Relaxed structures: Ti2GaB6

In Ti2GaB6, every Ga atom was replaced by Mn, Fe, Zr or In. Each began in the structure of Ti2GaB6, and the atoms and the lattice relaxed within its symmetry.

Ti2MnB6 (R-3m), spin-polarized, relaxed in r2SCAN:
{"group": "R-3m", "cell": {"a": 5.213, "c": 9.635}, "sites": [["B", "18g", 0, 0.336, 0.5], ["Mn", "3a", 0, 0, 0], ["Ti", "6c", 0, 0, 0.336]]}

Ti2MnB6 (R-3m), spin-polarized, relaxed in PBEsol:
{"group": "R-3m", "cell": {"a": 5.186, "c": 9.409}, "sites": [["B", "18g", 0, 0.3356, 0.5], ["Mn", "3a", 0, 0, 0], ["Ti", "6c", 0, 0, 0.3352]]}

Ti2MnB6 (R-3m), spin-polarized, relaxed in HSE06:
{"group": "R-3m", "cell": {"a": 5.22, "c": 9.724}, "sites": [["B", "18g", 0, 0.3343, 0.5], ["Mn", "3a", 0, 0, 0], ["Ti", "6c", 0, 0, 0.3371]]}

Ti2FeB6 (R-3m), spin-polarized, relaxed in PBEsol:
{"group": "R-3m", "cell": {"a": 5.187, "c": 9.408}, "sites": [["B", "18g", 0, 0.3361, 0.5], ["Fe", "3a", 0, 0, 0], ["Ti", "6c", 0, 0, 0.3359]]}

Ti2FeB6 (R-3m), spin-polarized, relaxed in HSE06:
{"group": "R-3m", "cell": {"a": 5.209, "c": 9.673}, "sites": [["B", "18g", 0, 0.3327, 0.5], ["Fe", "3a", 0, 0, 0], ["Ti", "6c", 0, 0, 0.3356]]}

ZrTi2B6 (R-3m), relaxed in r2SCAN:
{"group": "R-3m", "cell": {"a": 5.329, "c": 10.064}, "sites": [["B", "18g", 0, 0.3303, 0.5], ["Ti", "6c", 0, 0, 0.3324], ["Zr", "3a", 0, 0, 0]]}

ZrTi2B6 (R-3m), relaxed in HSE06:
{"group": "R-3m", "cell": {"a": 5.312, "c": 9.986}, "sites": [["B", "18g", 0, 0.3303, 0.5], ["Ti", "6c", 0, 0, 0.3325], ["Zr", "3a", 0, 0, 0]]}

Ti2InB6 (R-3m), relaxed in PBEsol:
{"group": "R-3m", "cell": {"a": 5.28, "c": 10.305}, "sites": [["B", "18g", 0, 0.3298, 0.5], ["In", "3a", 0, 0, 0], ["Ti", "6c", 0, 0, 0.3372]]}

Ti2InB6 (R-3m), relaxed in HSE06:
{"group": "R-3m", "cell": {"a": 5.281, "c": 10.34}, "sites": [["B", "18g", 0, 0.3297, 0.5], ["In", "3a", 0, 0, 0], ["Ti", "6c", 0, 0, 0.3375]]}

ZrTi2B6 (R-3m), held on the lattice of Ti2GaB6, relaxed in r2SCAN:
{"group": "R-3m", "cell": {"a": 5.205, "c": 10.038}, "sites": [["B", "18g", 0, 0.3306, 0.5], ["Ti", "6c", 0, 0, 0.3323], ["Zr", "3a", 0, 0, 0]]}

ZrTi2B6 (R-3m), held on the lattice of Ti2GaB6, relaxed in PBEsol:
{"group": "R-3m", "cell": {"a": 5.195, "c": 9.929}, "sites": [["B", "18g", 0, 0.3306, 0.5], ["Ti", "6c", 0, 0, 0.3324], ["Zr", "3a", 0, 0, 0]]}

ZrTi2B6 (R-3m), held on the lattice of Ti2GaB6, relaxed in HSE06:
{"group": "R-3m", "cell": {"a": 5.193, "c": 9.968}, "sites": [["B", "18g", 0, 0.3306, 0.5], ["Ti", "6c", 0, 0, 0.3324], ["Zr", "3a", 0, 0, 0]]}
